NbVMoAl (Ama2)

NbVMoAl was derived from V2MoAl (Ama2) by replacing 50% of the V by Nb in an ordered pattern.

Method
The geometry is from r2SCAN (VASP, 500 eV cutoff) under symmetry constraints. Single-point runs followed with the hybrid HSE06 (VASP). Values from PBEsol (Quantum ESPRESSO) and the machine-learned potential PET-OMAD-S follow a separate relaxation.

Computing times, on virtual CPUs of a shared Intel Xeon server
Method | k-points | One run
r2SCAN (VASP) | 8×8×8 | not given
r2SCAN (GPAW) | 8×8×8 | 3.7 min on 8 CPUs
PBEsol (Quantum ESPRESSO) | 8×8×8 | not given
HSE06 (VASP) | 6×6×6 | not given
PET-OMAD-S | n/a | under 1 s on 1 CPU
One run is the wall time to compute the 8-atom cell from scratch, at fixed geometry with those k-points, plus any analysis of its bands, orbitals and charges, which differs between methods. HSE06 (VASP) takes its exact exchange from every second k-point along each axis.

HSE06 tends to make a metal's bands too wide and its moments too large, so a GGA is often nearer to measurement. The density of states is a broadened average over interpolated bands, and can be 20% or more from the value at the Fermi level itself.

Structure
The crystal is orthorhombic (Ama2). Its primitive cell in POSCAR format:
NbVMoAl
1.0
4.9723 0 0
0 3.4837 3.576
0 -3.4837 3.576
Al V Nb Mo
2 2 2 2
Direct
0.25 0.9979 0.4884
0.75 0.4884 0.9979
0 0.9933 0.9933
0.5 0.9933 0.9933
0.25 0.484 0.7475
0.75 0.7475 0.484
0.25 0.5027 0.24
0.75 0.24 0.5027

Properties
Method | Formation energy (eV/atom) | Volume per atom (Å³) | Bulk modulus (GPa) | Density of states within 0.4 eV of E_F (states/eV per atom)
r2SCAN | −0.199 | 15.49 | n/a | 1.06
HSE06 | n/a | n/a | n/a | 0.79
PBEsol | −0.164 | 15.14 | n/a | 1.13
PET-OMAD-S | −0.164 | 15.16 | 170 | n/a

It has no band gap in r2SCAN, and the states at the Fermi level are mainly V d, Mo d and Nb d. It has none in HSE06 either.

Stability
At 0 K, PET-OMAD-S finds no imaginary vibration in a supercell of 64 atoms. Its r2SCAN energy of mixing from V2MoAl and Nb2MoAl in the Ama2 structure is +39 meV/atom.